Relaxed structures: Pb2Hg2S3Te

In Pb2Hg2S3Te, every Pb atom was replaced by Mg, Zn or Sn. Each began in the structure of Pb2Hg2S3Te, and the atoms and the lattice relaxed within its symmetry.

Pb2Hg2S3Te (R3m), unstable to distortion according to a learned potential, relaxed in r2SCAN (VASP):
{"group": "R3m", "cell": {"a": 4.265, "c": 49.548}, "sites": [["Hg", "3a", 0, 0, 0.0084], ["Hg", "3a", 0, 0, 0.7423], ["Pb", "3a", 0, 0, 0.2602], ["Pb", "3a", 0, 0, 0.4877], ["S", "3a", 0, 0, 0.4222], ["S", "3a", 0, 0, 0.687], ["S", "3a", 0, 0, 0.9524], ["Te", "3a", 0, 0, 0.1899]]}

Zn2Hg2S3Te (R3m), relaxed in PBEsol (VASP):
{"group": "R3m", "cell": {"a": 4.103, "c": 40.339}, "sites": [["Hg", "3a", 0, 0, 0.7506], ["Hg", "3a", 0, 0, 0.9984], ["S", "3a", 0, 0, 0.4398], ["S", "3a", 0, 0, 0.6879], ["S", "3a", 0, 0, 0.9352], ["Te", "3a", 0, 0, 0.1882], ["Zn", "3a", 0, 0, 0.2533], ["Zn", "3a", 0, 0, 0.4967]]}

Sn2Hg2S3Te (R3m), unstable to distortion according to a learned potential, relaxed in PBEsol (VASP):
{"group": "R3m", "cell": {"a": 4.168, "c": 48.723}, "sites": [["Hg", "3a", 0, 0, 0.0071], ["Hg", "3a", 0, 0, 0.7427], ["S", "3a", 0, 0, 0.4242], ["S", "3a", 0, 0, 0.6876], ["S", "3a", 0, 0, 0.9511], ["Sn", "3a", 0, 0, 0.2591], ["Sn", "3a", 0, 0, 0.488], ["Te", "3a", 0, 0, 0.1902]]}

Sn2Hg2S3Te (R3m), held on the lattice of Pb2Hg2S3Te, relaxed in r2SCAN (VASP):
{"group": "R3m", "cell": {"a": 4.265, "c": 49.557}, "sites": [["Hg", "3a", 0, 0, 0.0091], ["Hg", "3a", 0, 0, 0.7428], ["S", "3a", 0, 0, 0.4213], ["S", "3a", 0, 0, 0.6862], ["S", "3a", 0, 0, 0.9514], ["Sn", "3a", 0, 0, 0.2611], ["Sn", "3a", 0, 0, 0.4888], ["Te", "3a", 0, 0, 0.1893]]}

Sn2Hg2S3Te (R3m), held on the lattice of Pb2Hg2S3Te, relaxed in PBEsol (VASP):
{"group": "R3m", "cell": {"a": 4.229, "c": 48.577}, "sites": [["Hg", "3a", 0, 0, 0.2571], ["Hg", "3a", 0, 0, 0.9922], ["S", "3a", 0, 0, 0.0491], ["S", "3a", 0, 0, 0.3128], ["S", "3a", 0, 0, 0.5764], ["Sn", "3a", 0, 0, 0.5119], ["Sn", "3a", 0, 0, 0.7403], ["Te", "3a", 0, 0, 0.8101]]}
